Relaxed structures from a DFT study of W on Al's site in AlN (P63mc)

They can include metastable forms, forms that only their symmetry keeps from distorting, and reference structures, such as a clean host or a free molecule. Many lattices were held, and may come from another functional.

A supercell with the defect (35 Al, 36 N and 1 W atoms, charge +1, net moment 2 μB), relaxed in r2SCAN:
72
Lattice="9.3154 0 0 4.6577 8.0673 0 0 0 9.952" pbc="T T T"
Al 3.156 1.801 0.031
Al 6.16 1.801 0.031
Al 4.658 4.482 0.008
Al 7.731 4.521 0.031
Al 10.9 4.521 0.031
Al 6.228 7.123 0.031
Al 12.403 7.123 0.031
Al 9.316 7.171 0.008
N 3.103 1.79 1.916
N 6.207 1.79 1.916
N 9.313 1.791 1.91
N 4.655 4.48 1.901
N 7.761 4.481 1.916
N 10.865 4.481 1.916
N 6.209 7.169 1.916
N 9.313 7.169 1.903
N 12.417 7.169 1.916
Al 1.563 0.89 2.514
Al 4.657 0.889 2.507
Al 7.752 0.89 2.514
Al 3.109 3.588 2.504
Al 6.206 3.588 2.504
Al 9.315 3.597 2.514
Al 4.657 6.269 2.504
Al 7.769 6.278 2.507
Al 10.862 6.278 2.507
N 1.548 0.902 4.415
N 4.66 0.895 4.395
N 7.772 0.902 4.415
N 3.111 3.59 4.394
N 6.209 3.59 4.394
N 9.318 3.58 4.415
N 4.66 6.273 4.394
N 7.768 6.278 4.395
N 10.867 6.278 4.395
Al 3.113 1.799 4.977
Al 6.202 1.799 4.977
Al 9.315 1.793 5.01
Al 4.658 4.482 4.99
Al 7.754 4.486 4.977
Al 10.877 4.486 4.977
Al 6.209 7.161 4.977
Al 9.316 7.171 4.988
Al 12.422 7.161 4.977
N 3.113 1.797 6.872
N 6.198 1.797 6.872
N 4.655 4.48 6.891
N 7.749 4.485 6.872
N 10.877 4.485 6.872
N 6.207 7.157 6.872
N 9.313 7.169 6.887
N 12.419 7.157 6.872
N 9.313 1.791 6.975
Al 1.597 0.87 7.421
Al 7.718 0.87 7.421
Al 9.315 3.637 7.42
Al 4.657 0.896 7.465
Al 3.107 3.586 7.468
Al 6.208 3.586 7.468
Al 4.657 6.272 7.468
Al 7.763 6.274 7.465
Al 10.868 6.274 7.465
N 1.668 0.833 9.336
N 7.653 0.833 9.336
N 9.318 3.717 9.336
N 4.66 0.895 9.364
N 3.101 3.584 9.374
N 6.219 3.584 9.374
N 4.66 6.284 9.374
N 7.768 6.279 9.364
N 10.867 6.279 9.364
W 9.315 1.793 9.788

A supercell with the defect (95 Al, 96 N and 1 W atoms, charge +1, net moment 2 μB), relaxed in r2SCAN:
192
Lattice="12.4205 0 0 6.2102 10.7565 0 0 0 14.928" pbc="T T T"
Al 3.17 1.802 0.027
Al 6.21 1.794 0.012
Al 9.249 1.802 0.027
Al 4.665 4.486 0.01
Al 7.756 4.486 0.009
Al 10.828 4.535 0.026
Al 14.013 4.534 0.027
Al 6.21 7.163 0.01
Al 9.315 7.171 0.012
Al 12.42 7.178 0.009
Al 15.526 7.17 0.012
Al 7.789 9.799 0.026
Al 17.052 9.798 0.027
Al 10.874 9.856 0.009
Al 13.966 9.856 0.009
N 3.109 1.793 1.91
N 6.21 1.792 1.909
N 9.31 1.793 1.91
N 12.42 1.792 1.89
N 4.656 4.481 1.906
N 7.763 4.481 1.906
N 10.865 4.485 1.91
N 13.975 4.485 1.91
N 6.21 7.172 1.906
N 9.315 7.17 1.909
N 12.42 7.17 1.907
N 15.525 7.17 1.909
N 7.764 9.856 1.91
N 10.867 9.86 1.907
N 13.973 9.86 1.907
N 17.076 9.855 1.91
Al 1.566 0.889 2.502
Al 4.663 0.893 2.508
Al 7.757 0.893 2.508
Al 10.854 0.889 2.503
Al 3.109 3.588 2.509
Al 6.21 3.586 2.501
Al 9.312 3.588 2.509
Al 12.42 3.601 2.502
Al 4.658 6.274 2.501
Al 7.762 6.274 2.501
Al 10.868 6.281 2.507
Al 13.973 6.281 2.508
Al 6.21 8.96 2.509
Al 9.321 8.96 2.507
Al 12.42 8.964 2.499
Al 15.52 8.96 2.508
N 1.55 0.899 4.394
N 4.657 0.897 4.401
N 7.764 0.897 4.401
N 10.872 0.899 4.394
N 3.105 3.585 4.402
N 6.211 3.586 4.396
N 9.317 3.585 4.401
N 12.421 3.582 4.394
N 4.658 6.275 4.396
N 7.763 6.275 4.396
N 10.869 6.274 4.401
N 13.973 6.274 4.401
N 6.211 8.965 4.401
N 9.315 8.965 4.4
N 12.421 8.964 4.395
N 15.527 8.965 4.4
Al 3.104 1.792 4.993
Al 6.21 1.795 4.989
Al 9.316 1.792 4.993
Al 12.42 1.793 4.997
Al 4.659 4.483 4.988
Al 7.761 4.483 4.988
Al 10.868 4.482 4.993
Al 13.972 4.481 4.993
Al 6.21 7.169 4.988
Al 9.314 7.17 4.989
Al 12.42 7.173 4.989
Al 15.527 7.17 4.989
Al 7.763 9.861 4.993
Al 10.869 9.859 4.989
Al 13.972 9.859 4.989
Al 17.078 9.861 4.993
N 3.101 1.79 6.891
N 6.21 1.793 6.885
N 9.318 1.79 6.891
N 12.42 1.792 6.896
N 4.658 4.482 6.884
N 7.762 4.482 6.884
N 10.871 4.479 6.891
N 13.969 4.479 6.891
N 6.21 7.17 6.884
N 9.314 7.17 6.885
N 12.42 7.172 6.884
N 15.526 7.17 6.885
N 7.762 9.864 6.891
N 10.868 9.859 6.884
N 13.972 9.859 6.884
N 17.078 9.864 6.891
Al 1.551 0.897 7.486
Al 4.66 0.895 7.471
Al 7.761 0.895 7.471
Al 10.869 0.897 7.486
Al 3.107 3.587 7.471
Al 6.21 3.586 7.473
Al 9.313 3.587 7.471
Al 12.42 3.584 7.486
Al 4.658 6.274 7.472
Al 7.762 6.274 7.472
Al 10.868 6.277 7.471
Al 13.973 6.277 7.471
Al 6.21 8.961 7.471
Al 9.318 8.963 7.471
Al 12.42 8.964 7.473
Al 15.523 8.963 7.471
N 1.548 0.899 9.398
N 4.66 0.895 9.368
N 7.761 0.895 9.368
N 10.873 0.899 9.398
N 3.109 3.588 9.368
N 6.211 3.587 9.371
N 9.312 3.588 9.369
N 12.421 3.58 9.398
N 4.659 6.275 9.371
N 7.763 6.275 9.371
N 10.869 6.277 9.368
N 13.973 6.277 9.368
N 6.211 8.96 9.369
N 9.318 8.963 9.368
N 12.421 8.964 9.371
N 15.524 8.963 9.368
Al 3.117 1.798 9.949
Al 9.304 1.798 9.949
Al 10.857 4.489 9.949
Al 13.983 4.489 9.949
Al 7.764 9.847 9.949
Al 17.077 9.847 9.949
Al 6.21 1.794 9.954
Al 12.42 1.793 9.982
Al 4.661 4.484 9.958
Al 7.76 4.484 9.958
Al 6.21 7.168 9.958
Al 9.315 7.171 9.954
Al 12.42 7.173 9.956
Al 15.526 7.17 9.954
Al 10.869 9.859 9.956
Al 13.972 9.859 9.956
N 3.12 1.799 11.848
N 9.3 1.799 11.848
N 10.854 4.491 11.849
N 13.986 4.491 11.848
N 7.764 9.843 11.849
N 17.076 9.843 11.848
N 6.21 1.795 11.853
N 4.659 4.482 11.859
N 7.761 4.482 11.86
N 6.21 7.169 11.859
N 9.313 7.169 11.853
N 12.42 7.17 11.857
N 15.528 7.169 11.853
N 10.867 9.86 11.857
N 13.973 9.86 11.857
N 12.42 1.792 11.96
Al 1.603 0.868 12.395
Al 4.669 0.895 12.44
Al 7.751 0.895 12.44
Al 10.817 0.867 12.395
Al 3.111 3.589 12.441
Al 6.21 3.586 12.444
Al 9.309 3.589 12.441
Al 12.421 3.643 12.395
Al 4.658 6.275 12.444
Al 7.763 6.275 12.444
Al 10.864 6.285 12.441
Al 13.977 6.285 12.441
Al 6.21 8.957 12.441
Al 9.323 8.955 12.441
Al 12.42 8.964 12.445
Al 15.518 8.955 12.441
N 1.673 0.828 14.312
N 10.748 0.827 14.311
N 4.676 0.891 14.341
N 7.744 0.891 14.341
N 3.102 3.584 14.347
N 6.211 3.585 14.346
N 9.32 3.584 14.347
N 12.421 3.724 14.312
N 4.657 6.276 14.346
N 7.765 6.276 14.346
N 10.863 6.293 14.341
N 13.978 6.293 14.341
N 6.211 8.969 14.348
N 9.329 8.95 14.341
N 12.421 8.964 14.344
N 15.512 8.95 14.341
W 12.419 1.792 14.744

A supercell with the defect (35 Al, 36 N and 1 W atoms, charge +1, net moment 2 μB), relaxed in HSE06 with r2SCAN's correction to the forces for the k-mesh:
72
Lattice="9.3133 0 0 4.6567 8.0656 0 0 0 9.9491" pbc="T T T"
Al 3.155 1.801 0.034
Al 6.158 1.801 0.034
Al 4.657 4.481 0.008
Al 7.729 4.521 0.034
Al 10.898 4.521 0.034
Al 6.227 7.122 0.034
Al 12.4 7.121 0.034
Al 9.314 7.17 0.008
N 3.103 1.789 1.917
N 6.205 1.789 1.917
N 9.311 1.79 1.888
N 4.654 4.479 1.9
N 7.759 4.48 1.917
N 10.863 4.48 1.917
N 6.207 7.167 1.917
N 9.311 7.167 1.903
N 12.414 7.167 1.917
Al 1.558 0.892 2.509
Al 4.656 0.888 2.507
Al 7.755 0.893 2.509
Al 3.109 3.587 2.504
Al 6.204 3.587 2.504
Al 9.313 3.591 2.509
Al 4.656 6.268 2.504
Al 7.767 6.277 2.507
Al 10.859 6.277 2.507
N 1.546 0.903 4.413
N 4.659 0.895 4.395
N 7.772 0.903 4.413
N 3.111 3.589 4.394
N 6.208 3.589 4.394
N 9.316 3.577 4.413
N 4.659 6.271 4.394
N 7.767 6.277 4.395
N 10.865 6.277 4.395
Al 3.113 1.798 4.974
Al 6.201 1.799 4.974
Al 9.314 1.793 5.012
Al 4.657 4.481 4.989
Al 7.752 4.485 4.974
Al 10.875 4.485 4.974
Al 6.208 7.16 4.974
Al 9.314 7.17 4.988
Al 12.419 7.16 4.974
N 3.112 1.797 6.869
N 6.196 1.797 6.869
N 4.654 4.479 6.89
N 7.747 4.484 6.869
N 10.874 4.484 6.869
N 6.205 7.155 6.869
N 9.311 7.167 6.886
N 12.416 7.155 6.869
N 9.311 1.79 6.988
Al 1.601 0.868 7.419
Al 7.712 0.868 7.419
Al 9.313 3.641 7.419
Al 4.656 0.896 7.463
Al 3.106 3.585 7.466
Al 6.207 3.585 7.466
Al 4.656 6.271 7.466
Al 7.76 6.273 7.463
Al 10.866 6.273 7.463
N 1.666 0.834 9.336
N 7.652 0.834 9.336
N 9.315 3.715 9.336
N 4.659 0.895 9.363
N 3.1 3.583 9.373
N 6.218 3.583 9.373
N 4.659 6.283 9.373
N 7.766 6.277 9.363
N 10.865 6.277 9.363
W 9.313 1.792 9.759

A supercell with the defect (35 Al, 36 N and 1 W atoms, charge +1, net moment 2 μB), relaxed in PBEsol with r2SCAN's correction to the forces for the k-mesh:
72
Lattice="9.3391 0 0 4.6695 8.0879 0 0 0 9.9644" pbc="T T T"
Al 3.164 1.808 0.038
Al 6.175 1.808 0.038
Al 4.67 4.494 0.007
Al 7.749 4.532 0.038
Al 10.93 4.532 0.038
Al 6.243 7.141 0.038
Al 12.436 7.14 0.038
Al 9.339 7.19 0.008
N 3.112 1.795 1.924
N 6.222 1.794 1.924
N 9.336 1.795 1.856
N 4.667 4.491 1.904
N 7.779 4.492 1.924
N 10.893 4.492 1.924
N 6.224 7.186 1.924
N 9.336 7.187 1.907
N 12.448 7.185 1.924
Al 1.557 0.898 2.504
Al 4.669 0.89 2.512
Al 7.781 0.898 2.504
Al 3.118 3.597 2.509
Al 6.221 3.597 2.509
Al 9.339 3.596 2.504
Al 4.669 6.284 2.509
Al 7.79 6.295 2.512
Al 10.888 6.295 2.512
N 1.548 0.907 4.417
N 4.672 0.897 4.405
N 7.796 0.908 4.417
N 3.12 3.6 4.403
N 6.224 3.6 4.403
N 9.342 3.584 4.417
N 4.672 6.288 4.403
N 7.789 6.295 4.405
N 10.895 6.295 4.405
Al 3.12 1.803 4.98
Al 6.219 1.803 4.98
Al 9.339 1.798 5.024
Al 4.67 4.494 4.999
Al 7.774 4.497 4.98
Al 10.904 4.497 4.98
Al 6.225 7.181 4.98
Al 9.339 7.189 4.997
Al 12.454 7.181 4.98
N 3.121 1.802 6.88
N 6.213 1.802 6.88
N 4.667 4.491 6.903
N 7.768 4.496 6.88
N 10.904 4.496 6.88
N 6.222 7.174 6.88
N 9.336 7.187 6.9
N 12.45 7.174 6.88
N 9.336 1.795 7.007
Al 1.606 0.869 7.432
Al 7.732 0.869 7.431
Al 9.339 3.652 7.432
Al 4.669 0.899 7.474
Al 3.114 3.595 7.477
Al 6.225 3.595 7.477
Al 4.669 6.289 7.477
Al 7.782 6.29 7.475
Al 10.896 6.29 7.475
N 1.674 0.836 9.354
N 7.67 0.834 9.354
N 4.672 0.899 9.378
N 3.109 3.593 9.388
N 6.236 3.593 9.388
N 9.342 3.729 9.355
N 4.672 6.301 9.388
N 7.788 6.294 9.378
N 10.896 6.294 9.378
W 9.339 1.797 9.735
